Relaxed structures: Hf4Se4Te3S

Sheets with different numbers of (0001) layers were taken from layered Hf4Se4Te3S, stacked as in the bulk. Indices refer to the conventional cell of the ordered crystal (P3m1). Each sheet stands free in vacuum, and its atoms and in-plane lattice relaxed.

A sheet of Hf4Se4Te3S (P3m1), 1 layer, relaxed in PBE+D3(BJ) (VASP):
12
Lattice="7.5449 0 0 -3.7724 6.5341 0 0 0 16.4327" pbc="T T F"
Te 1.886 1.094 6.49
Te 0.005 4.353 6.49
Te 3.768 4.353 6.49
S 5.659 1.089 6.998
Hf -0.04 2.155 8.368
Hf 3.812 2.155 8.368
Hf -1.886 5.445 8.393
Hf 1.886 5.491 8.368
Se -1.886 3.287 9.92
Se 1.886 3.267 9.873
Se -3.755 6.524 9.92
Se -0.017 6.524 9.92

A sheet of Hf4Se4Te3S (P3m1), 2 layers, relaxed in PBE+D3(BJ) (VASP):
24
Lattice="7.527 0 0 -3.7635 6.5186 0 0 0 22.7749" pbc="T T F"
Te 1.882 1.091 6.468
Te 0.004 4.344 6.468
Te 3.76 4.344 6.468
S 5.645 1.086 6.971
Hf -0.041 2.149 8.345
Hf 3.805 2.149 8.345
Hf 1.882 5.48 8.345
Hf -1.882 5.432 8.377
Se -1.882 3.276 9.905
Se 1.882 3.259 9.851
Se -3.749 6.51 9.905
Se -0.014 6.51 9.905
Te 1.882 1.091 12.861
Te 0.004 4.343 12.861
Te 3.759 4.343 12.861
S 5.645 1.086 13.334
Hf -0.042 2.148 14.727
Hf 3.806 2.148 14.727
Hf 1.882 5.481 14.727
Hf -1.882 5.432 14.753
Se 1.882 3.259 16.233
Se -1.882 3.274 16.288
Se -3.751 6.511 16.288
Se -0.013 6.511 16.288
